Relaxed structures: YScInN3

Films of YScInN3 with (110) faces were cut to different thicknesses. Each has the bulk's composition, and bare surfaces. The in-plane lattice was held at the bulk's, and all atoms relaxed.

The (110) surface of YScInN3 (I4mm), 4.7 Å film, relaxed in r2SCAN+rVV10:
12
Lattice="4.6967 0 0 -2.3483 7.0108 0 0 0 15.3382" pbc="T T F"
Y 2.348 4.646 6.439
N 2.348 2.26 6.481
N 0 0.02 6.618
Sc 2.348 0.035 6.632
In 0 2.308 6.568
N 0 4.754 6.579
Sc 0 0.035 8.706
N 2.348 0.02 8.721
In 2.348 2.308 8.771
N 2.348 4.754 8.759
N 0 2.26 8.858
Y 0 4.646 8.9

The (110) surface of YScInN3 (I4mm), 7.0 Å film, relaxed in r2SCAN+rVV10:
18
Lattice="4.6967 0 0 -2.3483 7.0108 0 0 0 17.6764" pbc="T T F"
Y 2.348 4.68 6.416
N 2.348 2.268 6.539
N 0 4.814 6.493
N 0 0.019 6.63
In 0 2.259 6.556
Sc 2.348 0.026 6.677
N 0 2.264 8.838
In 2.348 2.329 8.838
Y 0 4.603 8.838
N 2.348 4.745 8.838
N 0 7.004 8.838
Sc 2.348 7.007 8.838
N 0 0.019 11.046
Sc 2.348 0.026 11
In 0 2.259 11.121
N 2.348 2.268 11.137
N 0 4.814 11.184
Y 2.348 4.68 11.261

The (110) surface of YScInN3 (I4mm), 9.4 Å film, relaxed in r2SCAN+rVV10:
24
Lattice="4.6967 0 0 -2.3483 7.0108 0 0 0 20.0145" pbc="T T F"
Y 2.348 4.686 6.404
N 2.348 2.268 6.536
N 0 4.803 6.492
In 0 2.269 6.567
N 0 0.033 6.655
Sc 2.348 0.037 6.687
In 2.348 2.299 8.831
Y 0 4.625 8.824
N 2.348 4.759 8.776
N 0 7.006 8.84
Sc 0 0.005 8.854
N 0 2.265 8.881
N 2.348 2.265 11.133
Sc 2.348 0.005 11.161
In 0 2.299 11.184
Y 2.348 4.625 11.191
N 0 4.759 11.239
N 2.348 7.006 11.174
Sc 0 0.037 13.328
N 2.348 0.033 13.359
In 2.348 2.269 13.448
N 0 2.268 13.478
N 2.348 4.803 13.522
Y 0 4.686 13.611
